Crystal record: Nb3TaC4 (R-3m)

Nb3TaC4 was modelled from Zr3TaC4 (R-3m; itself made from Zr3NbC4 by substitution) by replacing Zr by Nb.

How was it computed?
Structure relaxed by PBE in the program VASP. Relaxed separately: the machine-learned potential PET-OMat-S.

Computing times, on virtual CPUs of a shared server
Method | k-points | One run
PBE (VASP) | 12×12×12 | 3.7 min on 2 CPUs
PET-OMat-S | n/a | under 1 s on 1 CPU
One run is the wall time to compute the 8-atom cell from scratch, at fixed geometry with those k-points, plus any analysis of its bands, orbitals and charges, which differs between methods.

The density of states is a broadened average over interpolated bands, and can be 20% or more from the value at the Fermi level itself. The formation energy's elemental references include diamond-cubic C.

What does the calculation predict?
Formation energy (eV/atom): PBE gives −0.629, PET-OMat-S gives −0.553
Volume per atom (Å³): PBE gives 11.25, PET-OMat-S gives 11.38
Bulk modulus (GPa): PET-OMat-S gives 292
Density of states at E_F (states/eV per atom): PBE gives 0.38

It has no band gap in PBE, and the states at the Fermi level are mainly Nb d.

What has been measured?
A sample of this composition has been made, with a cell that fits Fm-3m (Demirskyi et al., 2022).

What is known of its stability?
At 0 K, PET-OMat-S finds no imaginary vibration in a supercell of 32 atoms.

Where are the atoms?
The crystal is trigonal (R-3m). Its primitive cell in JSON:
{"lattice_angstrom": [[-1.5846, 2.7446, 0.0], [-1.5846, -2.7446, 0.0], [0.0, -1.8297, 10.3515]], "species": ["C", "C", "C", "C", "Nb", "Nb", "Nb", "Ta"], "fractional": [[0.6255, 0.3745, 0.8765], [0.8749, 0.1251, 0.6248], [0.3745, 0.6255, 0.1235], [0.1251, 0.8749, 0.3752], [0.7501, 0.2499, 0.2504], [0.5, 0.5, 0.5], [0.2499, 0.7501, 0.7496], [0.0, 0.0, 0.0]]}